Relaxed structures: CoPt2Ni

Biaxial strain was applied to CoPt2Ni in the (001) plane. Positive strain is tensile. Indices refer to the conventional cell of the ordered crystal (Pmmm). On the tetragonal axes of the simpler crystal in which Co and Ni aren't told apart, (001) is of the type {100}. The atoms and the rest of the lattice relaxed, so that the only stress is the imposed one.

CoPt2Ni (Pmmm), -1.5% biaxial strain in the (001) plane, spin-polarized, relaxed in PBEsol (Quantum ESPRESSO):
{"group": "Pmmm", "cell": {"a": 2.627, "b": 3.562, "c": 5.401}, "sites": [["Co", "1h", 0.5, 0.5, 0.5], ["Ni", "1f", 0.5, 0.5, 0], ["Pt", "2q", 0, 0, 0.2507]]}

CoPt2Ni (Pmmm), -3% biaxial strain in the (001) plane, spin-polarized, relaxed in PBEsol (Quantum ESPRESSO):
{"group": "Pmmm", "cell": {"a": 2.587, "b": 3.508, "c": 5.481}, "sites": [["Co", "1h", 0.5, 0.5, 0.5], ["Ni", "1f", 0.5, 0.5, 0], ["Pt", "2q", 0, 0, 0.2511]]}

CoPt2Ni (Pmmm), -4.5% biaxial strain in the (001) plane, spin-polarized, relaxed in PBEsol (Quantum ESPRESSO):
{"group": "Pmmm", "cell": {"a": 2.547, "b": 3.454, "c": 5.585}, "sites": [["Co", "1h", 0.5, 0.5, 0.5], ["Ni", "1f", 0.5, 0.5, 0], ["Pt", "2q", 0, 0, 0.2514]]}

CoPt2Ni (Pmmm), -4.5% biaxial strain in the (001) plane, other dimensions held, spin-polarized, relaxed in PBEsol (Quantum ESPRESSO):
{"group": "Pmmm", "cell": {"a": 2.547, "b": 3.454, "c": 5.338}, "sites": [["Co", "1h", 0.5, 0.5, 0.5], ["Ni", "1f", 0.5, 0.5, 0], ["Pt", "2q", 0, 0, 0.2508]]}
